Relaxed structures: Ga3AsSb2

The amount of Si in Ga3AsSb2 was varied, by putting it in place of one Ga atom (site 2 of 3) in cells of 48, 24 and 12 atoms. In each cell the atoms and the lattice relaxed.

Si substituting for Ga (site 2 of 3) in Ga3AsSb2 (Cmc21), 4.17% Si, relaxed in PBEsol:
48
Lattice="-8.4384 0.0213 6.9069 -8.4258 0.0302 -6.8915 6.3574 -10.9659 0.0012" pbc="T T T"
Sb -4.209 -9.724 -4.267
Sb 0.018 -9.744 -4.318
Sb -6.331 -6.067 -4.312
Sb -2.086 -6.05 -4.329
As -8.424 -2.389 -4.285
As -4.224 -2.423 -4.277
Ga -8.442 -4.709 -3.492
Ga -4.195 -4.748 -3.494
Ga -10.543 -1.313 -3.488
Ga -6.319 -1.3 -3.502
Si -6.282 -8.477 -3.318
Ga -2.068 -8.481 -3.304
As -6.297 -8.513 -0.896
As 2.146 -8.533 -0.869
Sb -4.183 -4.857 -0.867
Sb 0.03 -4.875 -0.878
Sb -12.63 -4.835 -0.864
Sb -8.418 -4.842 -0.865
As -10.528 -8.49 -0.828
As -2.056 -8.519 -0.835
Sb -14.746 -1.171 -0.827
Sb -10.536 -1.192 -0.832
Sb -6.318 -1.18 -0.835
Sb -2.096 -1.195 -0.841
Ga -8.428 -9.607 -0.08
Ga -4.163 -9.625 -0.09
Ga 0.06 -9.614 -0.063
Ga 4.228 -9.633 -0.064
Ga -10.523 -6.165 -0.054
Ga -6.303 -6.171 -0.095
Ga -2.078 -6.195 -0.065
Ga 2.132 -6.222 -0.078
Ga -4.209 -2.41 0.136
Ga 0.007 -2.435 0.139
Ga -12.645 -2.399 0.165
Ga -8.421 -2.402 0.156
Sb -6.321 -6.066 2.55
Sb -4.188 -9.736 2.582
Sb 0.053 -9.723 2.629
Sb -2.111 -6.061 2.569
As -8.421 -2.374 2.623
As -4.217 -2.419 2.603
Ga -8.407 -4.71 3.387
Ga -4.221 -4.741 3.387
Ga -10.548 -1.298 3.397
Ga -6.293 -1.315 3.414
Ga -6.301 -8.5 3.565
Ga -2.091 -8.486 3.597

Si substituting for Ga (site 2 of 3) in Ga3AsSb2 (Cmc21), 8.33% Si, relaxed in PBEsol:
24
Lattice="-4.2682 0.0004 6.8818 -4.2683 0 -6.8817 -2.1335 -10.8216 -0.0003" pbc="T T T"
Sb -6.394 -5.99 -4.375
As -4.257 -2.342 -4.269
Ga -4.295 -4.679 -3.503
Ga -6.428 -1.345 -3.489
Ga -6.394 -8.386 -3.301
As -6.4 -8.439 -0.852
Sb -8.521 -4.826 -0.864
Sb -4.288 -4.835 -0.873
Sb -6.406 -1.208 -0.834
Sb -2.132 -1.209 -0.82
Ga -8.508 -9.496 -0.11
Ga -4.297 -9.494 -0.098
Ga -6.405 -6.143 -0.056
Ga -2.136 -6.122 -0.134
Ga -4.273 -2.401 0.133
Ga -8.533 -2.391 0.152
Sb -8.52 -9.608 2.597
Sb -4.28 -9.604 2.607
Sb -6.406 -6.003 2.591
As -4.279 -2.397 2.596
Ga -4.237 -4.715 3.387
Ga -6.376 -1.334 3.41
Si -6.405 -8.423 3.557
As -6.404 -8.461 5.978

Si substituting for Ga (site 2 of 3) in Ga3AsSb2 (Cmc21), 16.7% Si, relaxed in PBEsol:
12
Lattice="4.3246 0 0 0 -0.0108 6.8434 2.1623 -10.7228 0.0172" pbc="T T T"
Ga 4.325 -2.355 0.167
Sb 4.325 -9.493 2.592
Sb 2.162 -5.954 2.552
As 4.325 -2.332 2.622
Ga 4.325 -4.67 3.383
Ga 2.162 -1.346 3.391
Si 2.162 -8.35 3.54
As 2.162 -8.403 5.948
Sb 4.325 -4.805 6.011
Sb 2.162 -1.224 6.045
Ga 4.325 -9.399 6.718
Ga 2.162 -6.085 6.744
